Computed properties of GaB4As5 (R3m)

GaB4As5 was built from InB4Sb5 (R3m; itself made from InGa4Sb5 by substitution) by replacing Sb by As, then replacing In by Ga.

We optimised the atoms and lattice with plane-wave rev-vdW-DF2 in VASP, keeping the symmetry.

Computing times, on virtual CPUs of a shared server
Method | k-points | One run
rev-vdW-DF2 (VASP) | 10×10×10 | 2.4 min on 4 CPUs
rSCAN (VASP) | 10×10×10 | 3.9 min on 4 CPUs
One run is the wall time to compute the 10-atom cell from scratch, at fixed geometry with those k-points, plus any analysis of its bands, orbitals and charges, which differs between methods.

An atom moved by 0.9 Å as the cell relaxed, so its bonds may not be those that it was built with. The cell's proportions changed by 24% as it relaxed. The density of states is a broadened average over interpolated bands, and can be 20% or more from the value at the Fermi level itself.

data_GaB4As5
_symmetry_space_group_name_H-M 'R3m'
_symmetry_Int_Tables_number 160
_cell_length_a 3.508
_cell_length_b 3.508
_cell_length_c 43.732
_cell_angle_alpha 90
_cell_angle_beta 90
_cell_angle_gamma 120
loop_
_atom_site_label
_atom_site_fract_x
_atom_site_fract_y
_atom_site_fract_z
B1 0 0 0.9943
B2 0 0 0.598
B3 0 0 0.2017
B4 0 0 0.8054
Ga1 0 0 0.3989
As1 0 0 0.9466
As2 0 0 0.5503
As3 0 0 0.154
As4 0 0 0.7579
As5 0 0 0.343

Property | rev-vdW-DF2
Formation energy (eV/atom) | 0.063
Volume per atom (Å³) | 15.53
Density of states at E_F (states/eV per atom) | 0.07

It has no band gap in rev-vdW-DF2.

In rev-vdW-DF2 it is unstable against its elements.